Relaxed structures: Co4PtNi15

The amount of Ga in Co4PtNi15 was varied, by putting it in place of one Co atom (site 1 of 2) in cells of 40 and 20 atoms. In each cell the atoms and the lattice relaxed.

Ga substituting for Co (site 1 of 2) in Co4PtNi15 (P4/mmm), 12.5% Ga, spin-polarized, relaxed in PBEsol:
{"group": "I4mm", "cell": {"a": 4.957, "c": 34.902}, "sites": [["Co", "2a", 0, 0, 0.2012], ["Co", "2a", 0, 0, 0.2994], ["Co", "2a", 0, 0, 0.3977], ["Co", "2a", 0, 0, 0.6021], ["Co", "2a", 0, 0, 0.7014], ["Co", "2a", 0, 0, 0.7993], ["Co", "2a", 0, 0, 0.8978], ["Ga", "2a", 0, 0, 0.1023], ["Ni", "4b", 0, 0.5, 0.1027], ["Ni", "4b", 0, 0.5, 0.2014], ["Ni", "4b", 0, 0.5, 0.2994], ["Ni", "4b", 0, 0.5, 0.3972], ["Ni", "4b", 0, 0.5, 0.4996], ["Ni", "8c", 0.2475, 0.2475, 0.6527], ["Ni", "8c", 0.2476, 0.2476, 0.5528], ["Ni", "8c", 0.2499, 0.2499, 0.9459], ["Ni", "8c", 0.25, 0.25, 0.3483], ["Ni", "8c", 0.25, 0.25, 0.7504], ["Pt", "2a", 0, 0, 0.499], ["Pt", "2a", 0, 0, 0.9997]]}

Ga substituting for Co (site 1 of 2) in Co4PtNi15 (P4/mmm), 12.5% Ga, spin-polarized, relaxed in r2SCAN:
{"group": "I4mm", "cell": {"a": 5.028, "c": 34.572}, "sites": [["Co", "2a", 0, 0, 0.2015], ["Co", "2a", 0, 0, 0.2996], ["Co", "2a", 0, 0, 0.3972], ["Co", "2a", 0, 0, 0.6022], ["Co", "2a", 0, 0, 0.7016], ["Co", "2a", 0, 0, 0.7991], ["Co", "2a", 0, 0, 0.8976], ["Ga", "2a", 0, 0, 0.1025], ["Ni", "4b", 0, 0.5, 0.1025], ["Ni", "4b", 0, 0.5, 0.2014], ["Ni", "4b", 0, 0.5, 0.2994], ["Ni", "4b", 0, 0.5, 0.3973], ["Ni", "4b", 0, 0.5, 0.4996], ["Ni", "8c", 0.2478, 0.2478, 0.6526], ["Ni", "8c", 0.2479, 0.2479, 0.5528], ["Ni", "8c", 0.2499, 0.2499, 0.9457], ["Ni", "8c", 0.25, 0.25, 0.8483], ["Ni", "8c", 0.25, 0.25, 0.2506], ["Pt", "2a", 0, 0, 0.4988], ["Pt", "2a", 0, 0, 0.9997]]}

Ga substituting for Co (site 1 of 2) in Co4PtNi15 (P4/mmm), 25% Ga, spin-polarized, relaxed in PBEsol:
20
Lattice="3.5093 0 0 0 3.5093 0 0 0 17.5031" pbc="T T T"
Ni 1.755 0 1.811
Ni 0 1.755 1.811
Ga 0 0 3.578
Ni 1.755 1.755 3.586
Ni 1.755 0 5.374
Ni 0 1.755 5.374
Co 0 0 7.059
Ni 1.755 1.755 7.071
Ni 1.755 0 8.779
Ni 0 1.755 8.779
Co 0 0 10.49
Ni 1.755 1.755 10.489
Ni 1.755 0 12.194
Ni 0 1.755 12.194
Co 0 0 13.918
Ni 1.755 1.755 13.902
Ni 1.755 0 15.598
Ni 0 1.755 15.598
Pt 0 0 17.457
Ni 1.755 1.755 17.47
